Crystal record: Cs2Mg2SbBi (P4mm)

This crystal was modelled from K2Mg2SbBi (P4mm; itself made from KMgSb by substitution) by replacing K by Cs.

The geometry is from PBE (VASP, 450 eV cutoff) under symmetry constraints. Single-point runs followed with the hybrid HSE06@PBE (GPAW). Values from the machine-learned potential PET-OMat-S and PBEsol+D3 (GPAW) follow a separate relaxation.

Computing times, on virtual CPUs of a shared server
Method | k-points | One run
PBE (VASP) | 5×5×3 | not given
PBEsol+D3 (GPAW) | 5×5×3 | 94 s on 2 CPUs
r2SCAN+SOC (VASP) | 5×5×3 | not given
HSE06@PBE (GPAW) | 3×3×2 | 76 s on 2 CPUs
PET-OMat-S | n/a | under 1 s on 1 CPU
One run is the wall time to compute the 6-atom cell from scratch, at fixed geometry with those k-points, plus any analysis of its bands, orbitals and charges, which differs between methods.

Spin-orbit coupling is left out of the properties listed below, though the crystal holds Bi.

Band gap (eV): PBE gives 0.73, HSE06@PBE gives 1.24, PBEsol+D3 gives 0.70
Formation energy (eV/atom): PBE gives −0.535, PET-OMat-S gives −0.525, PBEsol+D3 gives −0.588
Volume per atom (Å³): PBE gives 38.70, PET-OMat-S gives 38.75, PBEsol+D3 gives 35.34
Bulk modulus (GPa): PBE gives 15, PET-OMat-S gives 15
Harmonic-mean electron mass (m_e): PBE gives 0.273, PBEsol+D3 gives 0.286
Harmonic-mean hole mass (m_e): PBE gives 0.46, PBEsol+D3 gives 0.44
Shear modulus (GPa): PBE gives 11, PET-OMat-S gives 11

In PBE the gap is indirect; the valence edge is mainly Bi p and Sb p; the conduction edge is mainly Mg s.

At 0 K, PBE finds no imaginary vibration at the zone centre.

The crystal is tetragonal (P4mm). Its primitive cell in JSON:
{"lattice_angstrom": [[5.0259, 0.0, 0.0], [0.0, 5.0259, 0.0], [0.0, 0.0, 9.1929]], "species": ["Mg", "Mg", "Cs", "Cs", "Sb", "Bi"], "fractional": [[0.0, 0.5, 0.0031], [0.5, 0.0, 0.0031], [0.5, 0.5, 0.6517], [0.0, 0.0, 0.345], [0.5, 0.5, 0.1775], [0.0, 0.0, 0.8197]]}